Relaxed structures: Ca2SnS3

In Ca2SnS3, a fraction x of the S atoms was replaced by Se. Every composition used one cell of 12 atoms with 6 of these sites, and the atoms and the lattice relaxed.

Ca2SnS3 (Immm), relaxed in LDA (VASP):
{"group": "Immm", "cell": {"a": 3.964, "b": 5.629, "c": 12.019}, "sites": [["Ca", "4i", 0, 0, 0.1652], ["S", "2b", 0, 0.5, 0.5], ["S", "4j", 0, 0.5, 0.1727], ["Sn", "2c", 0, 0, 0.5]]}

Ca2SnSeS2 (C2), relaxed in PBEsol (our DFT code):
{"group": "C2", "cell": {"a": 7.052, "b": 12.297, "c": 7.051, "beta": 109.59}, "sites": [["Ca", "4c", 0.2394, 0.5812, 0.7511], ["Ca", "4c", 0.2492, 0.9153, 0.7505], ["S", "2a", 0, 0.5765, 0], ["S", "2a", 0, 0.9244, 0], ["S", "2b", 0, 0.4197, 0.5], ["S", "2b", 0, 0.7501, 0.5], ["Se", "2a", 0, 0.2484, 0], ["Se", "2b", 0, 0.0817, 0.5], ["Sn", "4c", 0.2418, 0.7531, 0.2501]]}

Ca2SnSeS2 (C2), relaxed in LDA (VASP):
{"group": "C2", "cell": {"a": 6.977, "b": 12.177, "c": 6.977, "beta": 109.67}, "sites": [["Ca", "4c", 0.2394, 0.5813, 0.7508], ["Ca", "4c", 0.2493, 0.9152, 0.7505], ["S", "2a", 0, 0.5759, 0], ["S", "2a", 0, 0.9251, 0], ["S", "2b", 0, 0.4201, 0.5], ["S", "2b", 0, 0.7501, 0.5], ["Se", "2a", 0, 0.2483, 0], ["Se", "2b", 0, 0.0812, 0.5], ["Sn", "4c", 0.2415, 0.7531, 0.2497]]}

Ca2SnSe2S (Imm2), relaxed in PBEsol (our DFT code):
{"group": "Imm2", "cell": {"a": 4.118, "b": 5.846, "c": 12.445}, "sites": [["Ca", "2b", 0, 0.5, 0.1723], ["Ca", "2b", 0, 0.5, 0.8348], ["S", "2a", 0, 0, 0.8282], ["Se", "2a", 0, 0, 0.1692], ["Se", "2a", 0, 0, 0.5013], ["Sn", "2b", 0, 0.5, 0.4942]]}

Ca2SnSe2S (Imm2), relaxed in LDA (VASP):
{"group": "Imm2", "cell": {"a": 4.071, "b": 5.787, "c": 12.321}, "sites": [["Ca", "2a", 0, 0, 0.1721], ["Ca", "2a", 0, 0, 0.8348], ["S", "2b", 0, 0.5, 0.8276], ["Se", "2b", 0, 0.5, 0.1698], ["Se", "2b", 0, 0.5, 0.5014], ["Sn", "2a", 0, 0, 0.4941]]}

Ca4Sn2Se5S (C2), relaxed in PBEsol (our DFT code):
{"group": "C2", "cell": {"a": 7.191, "b": 12.534, "c": 7.19, "beta": 109.57}, "sites": [["Ca", "4c", 0.2434, 0.9152, 0.7549], ["Ca", "4c", 0.2458, 0.0812, 0.2457], ["S", "2a", 0, 0.9233, 0], ["Se", "2a", 0, 0.2501, 0], ["Se", "2a", 0, 0.5783, 0], ["Se", "2b", 0, 0.0817, 0.5], ["Se", "2b", 0, 0.4197, 0.5], ["Se", "2b", 0, 0.7487, 0.5], ["Sn", "4c", 0.2471, 0.7527, 0.2483]]}

Ca4Sn2Se5S (C2), relaxed in LDA (VASP):
{"group": "C2", "cell": {"a": 7.114, "b": 12.409, "c": 7.113, "beta": 109.65}, "sites": [["Ca", "4c", 0.2434, 0.4152, 0.2546], ["Ca", "4c", 0.2458, 0.5813, 0.7458], ["S", "2b", 0, 0.4237, 0.5], ["Se", "2a", 0, 0.2485, 0], ["Se", "2a", 0, 0.5811, 0], ["Se", "2a", 0, 0.9204, 0], ["Se", "2b", 0, 0.0777, 0.5], ["Se", "2b", 0, 0.7501, 0.5], ["Sn", "4c", 0.2468, 0.2527, 0.7479]]}

Ca2SnSe3 (Immm), relaxed in r2SCAN (our DFT code):
{"group": "Immm", "cell": {"a": 4.222, "b": 5.972, "c": 12.748}, "sites": [["Ca", "4i", 0, 0, 0.1654], ["Se", "2b", 0, 0.5, 0.5], ["Se", "4j", 0, 0.5, 0.1707], ["Sn", "2c", 0, 0, 0.5]]}

Ca2SnSe3 (Immm), relaxed in PBEsol (our DFT code):
{"group": "Immm", "cell": {"a": 4.173, "b": 5.908, "c": 12.614}, "sites": [["Ca", "4i", 0, 0, 0.1653], ["Se", "2b", 0, 0.5, 0.5], ["Se", "4j", 0, 0.5, 0.1706], ["Sn", "2c", 0, 0, 0.5]]}

Ca2SnSe3 (Immm), relaxed in LDA (VASP):
{"group": "Immm", "cell": {"a": 4.124, "b": 5.848, "c": 12.488}, "sites": [["Ca", "4i", 0, 0, 0.1652], ["Se", "2b", 0, 0.5, 0.5], ["Se", "4j", 0, 0.5, 0.1713], ["Sn", "2c", 0, 0, 0.5]]}
